Computed properties of BePb2SSe2 (P-3m1)

This crystal was derived from MgPb2SSe2 (P-3m1; itself made from PbSe by substitution) by replacing Mg by Be.

Method
Our DFT code relaxed the cell in r2SCAN, with our DFT code's soft PAW datasets, plane waves to 500 eV, Gaussian smearing of 0.1 eV. A copy was also relaxed with PBEsol (our DFT code), the machine-learned potential MACE-MPA-0 and MS1 (VASP).

Computing times, on virtual CPUs of a shared AMD EPYC server
Method | k-points | One run
r2SCAN (our DFT code) | 11×11×4 | 43 s on 1 CPU
r2SCAN (VASP) | 11×11×4 | not given
PBEsol (our DFT code) | 11×11×4 | 25 s on 1 CPU
MS1 (VASP) | 11×11×4 | not given
LAK (VASP) | 11×11×4 | not given
HSE06 (VASP) | 10×10×4 | not given
MACE-MPA-0 | n/a | under 1 s on 1 CPU
One run is the wall time to compute the 6-atom cell from scratch, at fixed geometry with those k-points, plus any analysis of its bands, orbitals and charges, which differs between methods. HSE06 (VASP) takes its exact exchange from every second k-point along each axis.

A machine-learned potential finds that this structure, once disturbed, distorts and gains at least 116 meV per atom. The formation energy's elemental references include the S8 molecule. MS1 is a meta-GGA “made simple”, with one fitted parameter. The density of states is a broadened average over interpolated bands, and can be 20% or more from the value at the Fermi level itself.

Properties
Formation energy (eV/atom): r2SCAN gives −0.461, PBEsol gives −0.384, MACE-MPA-0 gives −0.359, MS1 gives −0.316
Volume per atom (Å³): r2SCAN gives 23.26, PBEsol gives 22.38, MACE-MPA-0 gives 23.22, MS1 gives 23.09
Density of states at E_F (states/eV per atom): r2SCAN gives 0.04, PBEsol gives 0.08, MS1 gives 0.05
Highest phonon at Γ (cm⁻¹): PBEsol gives 312, MACE-MPA-0 gives 292

It has no band gap in r2SCAN. It has none in HSE06 either. LAK in the program VASP disagrees on the band gap, giving 0.29 eV.

Stability
At 0 K, PBEsol finds it unstable, with imaginary vibration at the zone centre (down to 88i cm⁻¹).

Structure
The crystal is trigonal, P-3m1 (No. 164), with a = 3.963 Å, c = 10.260 Å. Its sites are Be 1b (0, 0, 1/2); S 1a (0, 0, 0); Se 2d (1/3, 2/3, 0.3769); Pb 2d (2/3, 1/3, 0.1780).